Relaxed structures: In8P3Sb5

One point defect at a time was put into In8P3Sb5: P vacancy (site 2 of 3); P vacancy (site 3 of 3); In vacancy (site 8 of 8). The perfect cell has 48 atoms. Its lattice was held, and the atoms relaxed.

In8P3Sb5 (R3m), relaxed in r2SCAN:
{"group": "R3m", "cell": {"a": 4.465, "c": 87.685}, "sites": [["In", "3a", 0, 0, 0.0004], ["In", "3a", 0, 0, 0.1195], ["In", "3a", 0, 0, 0.252], ["In", "3a", 0, 0, 0.3779], ["In", "3a", 0, 0, 0.4969], ["In", "3a", 0, 0, 0.6297], ["In", "3a", 0, 0, 0.7487], ["In", "3a", 0, 0, 0.8745], ["P", "3a", 0, 0, 0.0903], ["P", "3a", 0, 0, 0.7195], ["P", "3a", 0, 0, 0.9712], ["Sb", "3a", 0, 0, 0.2198], ["Sb", "3a", 0, 0, 0.3456], ["Sb", "3a", 0, 0, 0.4648], ["Sb", "3a", 0, 0, 0.5973], ["Sb", "3a", 0, 0, 0.8423]]}

In8P3Sb5 (started in R3m), relaxed in PBEsol (doubtful: it relaxed to a cell whose proportions differ from the given one's by over 8%):
{"group": "Cm", "cell": {"a": 7.692, "b": 4.441, "c": 29.164, "beta": 95.04}, "sites": [["In", "2a", 0.0005, 0, 0.0015], ["In", "2a", 0.1191, 0, 0.3572], ["In", "2a", 0.1299, 0.5, 0.8899], ["In", "2a", 0.2486, 0.5, 0.2459], ["In", "2a", 0.2521, 0, 0.7563], ["In", "2a", 0.3744, 0.5, 0.6232], ["In", "2a", 0.3782, 0, 0.1346], ["In", "2a", 0.4967, 0, 0.4901], ["P", "2a", 0.09, 0, 0.27], ["P", "2a", 0.2193, 0.5, 0.1577], ["P", "2a", 0.4712, 0.5, 0.9137], ["Sb", "2a", 0.0974, 0.5, 0.7923], ["Sb", "2a", 0.2199, 0, 0.6596], ["Sb", "2a", 0.3423, 0.5, 0.5268], ["Sb", "2a", 0.3458, 0, 0.0373], ["Sb", "2a", 0.4647, 0, 0.394]]}

A neutral P vacancy (site 2 of 3) in In8P3Sb5 (R3m), 48-atom cell, relaxed in r2SCAN:
47
Lattice="0 -7.7342 0 -6.698 3.8671 0 2.2327 -1.289 -29.2283" pbc="T T T"
P -4.465 -5.154 -26.757
P -0.002 -5.157 -26.757
P -2.231 -1.29 -26.772
In -4.463 -2.574 -26.025
In 0.001 -2.579 -26.025
In -2.235 1.285 -26.025
Sb -4.465 -2.568 -23.148
Sb 0.006 -2.582 -23.148
Sb -2.241 1.283 -23.148
In 0.001 -7.734 -22.084
In -2.233 -3.868 -22.084
In -4.466 0.001 -22.042
Sb -2.233 -3.868 -19.238
Sb -4.467 0.001 -19.185
Sb 0 0.001 -19.238
In -0.017 -5.165 -18.129
In -4.466 -5.137 -18.129
In -2.217 -1.298 -18.132
Sb -0.051 -5.184 -15.289
Sb -4.466 -5.098 -15.289
Sb -2.184 -1.317 -15.29
In 0.069 -2.618 -14.18
In -4.466 -2.497 -14.179
In -2.303 1.249 -14.179
Sb 0.223 -2.707 -11.345
Sb -4.466 -2.319 -11.345
Sb -2.458 1.16 -11.345
In -2.233 -3.867 -10.598
In -0.001 0 -10.598
In -4.467 0.001 -9.398
P -2.231 -3.868 -8.037
P 0.001 -0.001 -8.037
In -0.049 -5.186 -7.393
In -4.463 -5.099 -7.393
In -2.178 -1.32 -7.39
P 0.028 -5.14 -4.8
P -2.26 -1.273 -4.799
P -4.465 2.546 -4.8
In -2.226 -6.441 -4.054
In -4.465 -2.586 -4.054
In -0.006 -2.575 -4.052
Sb -2.225 -6.441 -1.189
Sb -4.465 -2.586 -1.189
Sb -0.007 -2.574 -1.186
In 0 -7.733 -0.107
In -2.234 -3.868 -0.107
In -4.464 -0.001 -0.129

A neutral P vacancy (site 2 of 3) in In8P3Sb5 (R3m), 48-atom cell, relaxed in PBEsol (doubtful: it relaxed to a cell whose proportions differ from the given one's by over 8%):
47
Lattice="0 -7.692 0 -6.6615 3.846 0 2.2205 -1.282 -29.0515" pbc="T T T"
P -4.441 -5.125 -26.596
P -0.002 -5.129 -26.596
P -2.218 -1.283 -26.613
In -4.439 -2.559 -25.879
In 0.002 -2.565 -25.879
In -2.224 1.277 -25.879
Sb -4.44 -2.551 -23.015
Sb 0.009 -2.569 -23.015
Sb -2.232 1.274 -23.015
In 0.001 -7.691 -21.954
In -2.22 -3.847 -21.954
In -4.442 0.001 -21.898
Sb 0.001 -7.692 -19.125
Sb -2.22 -3.847 -19.125
Sb -4.442 0.001 -19.057
In -4.441 -5.104 -18.009
In -0.02 -5.14 -18.009
In -2.2 -1.294 -18.013
Sb -0.06 -5.162 -15.185
Sb -4.442 -5.059 -15.185
Sb -2.162 -1.316 -15.188
In 0.08 -2.61 -14.075
In -4.441 -2.47 -14.074
In -2.302 1.235 -14.074
Sb 0.27 -2.72 -11.254
Sb -4.442 -2.253 -11.253
Sb -2.49 1.127 -11.253
In -2.221 -3.845 -10.551
In -0.001 0 -10.551
In -4.441 0 -9.205
P -2.219 -3.847 -8.002
P 0.002 -0.001 -8.002
In -0.044 -5.156 -7.364
In -4.439 -5.076 -7.364
In -2.171 -1.31 -7.362
P 0.026 -5.113 -4.781
P -2.248 -1.266 -4.78
P -4.441 2.534 -4.781
In -2.213 -6.405 -4.052
In -4.442 -2.574 -4.052
In -0.008 -2.559 -4.05
Sb -2.213 -6.405 -1.197
Sb -4.442 -2.573 -1.197
Sb -0.009 -2.559 -1.194
In 0 -7.69 -0.111
In -2.222 -3.847 -0.111
In -4.44 0 -0.135

A neutral P vacancy (site 3 of 3) in In8P3Sb5 (R3m), 48-atom cell, relaxed in r2SCAN:
47
Lattice="0 -7.7342 0 -6.698 3.8671 0 2.2327 -1.289 -29.2283" pbc="T T T"
P 0.008 -5.152 -26.776
P -2.232 -1.298 -26.776
P -4.471 2.581 -26.773
In -4.464 -2.578 -26.05
In 0 -2.579 -26.05
In -2.231 1.288 -26.065
Sb -4.465 -2.577 -23.18
Sb -0.001 -2.579 -23.18
Sb -2.231 1.288 -23.189
In -2.234 -3.87 -22.122
In -4.463 0.003 -22.122
In 0.001 0 -22.121
Sb -2.237 -3.87 -19.277
Sb -4.465 0.005 -19.277
Sb 0.002 -0.001 -19.276
In 0 -5.155 -18.207
In -2.233 -1.289 -18.207
In -4.467 2.579 -18.188
Sb -0.001 -5.155 -15.374
Sb -2.234 -1.288 -15.374
Sb -4.468 2.58 -15.349
In -4.467 -2.569 -14.275
In -0.009 -2.582 -14.275
In -2.228 1.286 -14.277
Sb -0.037 -2.597 -11.455
Sb -4.467 -2.536 -11.455
Sb -2.201 1.271 -11.457
In -2.285 -3.895 -10.351
In 0.047 -0.027 -10.355
In -4.467 0.06 -10.351
P -2.279 -3.887 -7.805
P 0.032 -0.019 -7.81
P -4.471 0.05 -7.805
In -0.006 -5.153 -7.197
In -2.238 -1.285 -7.197
In -4.48 2.586 -6.604
P 0.006 -5.158 -4.645
P -2.228 -1.294 -4.645
In -4.461 -2.584 -4.08
In 0.008 -2.579 -4.08
In -2.2 1.27 -4.053
Sb -4.464 -2.599 -1.21
Sb 0.019 -2.568 -1.21
Sb -2.247 1.298 -1.193
In -2.231 -3.863 -0.13
In -4.468 -0.003 -0.13
In 0.006 -0.004 -0.126

A neutral P vacancy (site 3 of 3) in In8P3Sb5 (R3m), 48-atom cell, relaxed in PBEsol (doubtful: it relaxed to a cell whose proportions differ from the given one's by over 8%):
47
Lattice="0 -7.692 0 -6.6615 3.846 0 2.2205 -1.282 -29.0515" pbc="T T T"
P 0.008 -5.124 -26.609
P -2.22 -1.291 -26.609
P -4.448 2.568 -26.607
In -4.44 -2.564 -25.91
In 0 -2.565 -25.91
In -2.219 1.281 -25.929
Sb -4.441 -2.562 -23.053
Sb -0.002 -2.565 -23.053
Sb -2.219 1.281 -23.066
In -2.223 -3.851 -21.987
In -4.438 0.004 -21.987
In 0 0 -21.986
Sb -2.225 -3.849 -19.162
Sb -4.44 0.006 -19.162
Sb 0.003 -0.002 -19.161
In 0.001 -5.127 -18.091
In -2.221 -1.283 -18.091
In -4.442 2.565 -18.068
Sb 0 -5.127 -15.275
Sb -2.222 -1.282 -15.275
Sb -4.444 2.566 -15.247
In -4.442 -2.554 -14.174
In -0.009 -2.568 -14.174
In -2.214 1.278 -14.178
Sb -0.039 -2.585 -11.371
Sb -4.442 -2.52 -11.371
Sb -2.185 1.262 -11.374
In -2.274 -3.876 -10.261
In 0.05 -0.029 -10.263
In -4.442 0.062 -10.261
P -2.263 -3.867 -7.728
P -4.444 0.047 -7.728
P 0.035 -0.02 -7.73
In -0.003 -5.127 -7.149
In -2.223 -1.28 -7.149
In -4.447 2.568 -6.595
P 0.005 -5.131 -4.601
P -2.216 -1.285 -4.601
In -4.436 -2.611 -4.101
In 0.043 -2.545 -4.101
In -2.244 1.296 -4.09
Sb -4.44 -2.581 -1.231
Sb 0.015 -2.556 -1.231
Sb -2.234 1.29 -1.223
In -2.224 -3.847 -0.121
In -4.442 0.004 -0.121
In 0.007 -0.004 -0.12

A neutral In vacancy (site 8 of 8) in In8P3Sb5 (R3m), 48-atom cell, relaxed in r2SCAN:
47
Lattice="0 -7.7342 0 -6.698 3.8671 0 2.2327 -1.289 -29.2283" pbc="T T T"
P 0.023 -5.183 -26.719
P -2.198 -1.295 -26.719
P -4.497 2.596 -26.745
In -2.233 1.289 -26.056
In -4.456 -2.594 -25.983
In 0.019 -2.578 -25.983
Sb -2.242 1.294 -23.169
Sb -4.447 -2.572 -23.119
Sb 0.004 -2.597 -23.119
In -2.229 -3.882 -22.065
In -4.45 0.004 -22.065
In -0.006 0.003 -22.112
Sb -0.002 0.001 -19.262
Sb -2.232 -3.87 -19.231
Sb -4.463 0 -19.231
In 0.001 -5.164 -18.173
In -2.225 -1.286 -18.173
In -4.472 2.582 -18.175
Sb -0.003 -5.158 -15.343
Sb -2.233 -1.286 -15.343
Sb -4.467 2.579 -15.345
In -4.466 -2.578 -14.277
In -0.001 -2.578 -14.277
In -2.235 1.29 -14.266
Sb -4.469 -2.579 -11.457
Sb 0 -2.575 -11.457
Sb -2.238 1.292 -11.441
In -2.232 -3.857 -10.386
In -4.474 -0.005 -10.386
In -0.001 0.001 -10.383
P -2.233 -3.847 -7.824
P -4.483 -0.01 -7.824
P 0.008 -0.005 -7.82
In -0.028 -5.166 -7.116
In -2.238 -1.26 -7.116
In -4.442 2.564 -7.14
P -4.414 2.548 -4.559
P -0.06 -5.181 -4.522
P -2.241 -1.225 -4.522
In -4.471 -2.589 -3.682
In 0.007 -2.567 -3.682
Sb -2.252 1.3 -3.556
Sb -4.53 -2.756 -0.864
Sb -6.576 1.434 -0.864
In -2.045 -4.239 -0.084
In -4.049 0.024 -0.084
In -0.666 0.385 -0.072

A neutral In vacancy (site 8 of 8) in In8P3Sb5 (R3m), 48-atom cell, relaxed in PBEsol (doubtful: it relaxed to a cell whose proportions differ from the given one's by over 8%):
47
Lattice="0 -7.692 0 -6.6615 3.846 0 2.2205 -1.282 -29.0515" pbc="T T T"
P 0.004 -5.162 -26.642
P -2.189 -1.269 -26.642
P -4.468 2.58 -26.639
In -4.435 -2.564 -25.935
In 0.003 -2.569 -25.935
In -2.22 1.282 -25.941
Sb -4.424 -2.554 -23.054
Sb 0 -2.584 -23.054
Sb -2.238 1.292 -23.058
In -2.22 -3.847 -21.957
In -4.44 0 -21.957
In -0.001 0 -22.017
Sb -0.001 0 -19.175
Sb -2.222 -3.844 -19.134
Sb -4.443 0 -19.134
In -0.003 -5.139 -18.07
In -2.212 -1.274 -18.07
In -4.45 2.569 -18.071
Sb -0.005 -5.132 -15.249
Sb -2.22 -1.276 -15.249
Sb -4.442 2.565 -15.249
In -4.441 -2.562 -14.173
In -0.001 -2.565 -14.173
In -2.224 1.284 -14.155
Sb -4.442 -2.563 -11.366
Sb -0.001 -2.564 -11.366
Sb -2.223 1.284 -11.345
In -2.221 -3.837 -10.266
In -4.449 -0.004 -10.266
In 0.005 -0.003 -10.268
P -2.222 -3.825 -7.722
P -4.46 -0.009 -7.722
P 0.015 -0.008 -7.724
In -0.03 -5.143 -7.014
In -2.222 -1.249 -7.014
In -4.414 2.549 -7.017
P -0.052 -5.156 -4.442
P -2.223 -1.223 -4.442
P -4.393 2.536 -4.446
In -4.443 -2.564 -3.614
In -0.001 -2.563 -3.614
Sb -2.226 1.285 -3.424
Sb -4.443 -2.582 -0.811
Sb 0.015 -2.554 -0.811
In -2.199 -4.425 -0.184
In -3.929 0.271 -0.184
In -0.514 0.297 -0.177
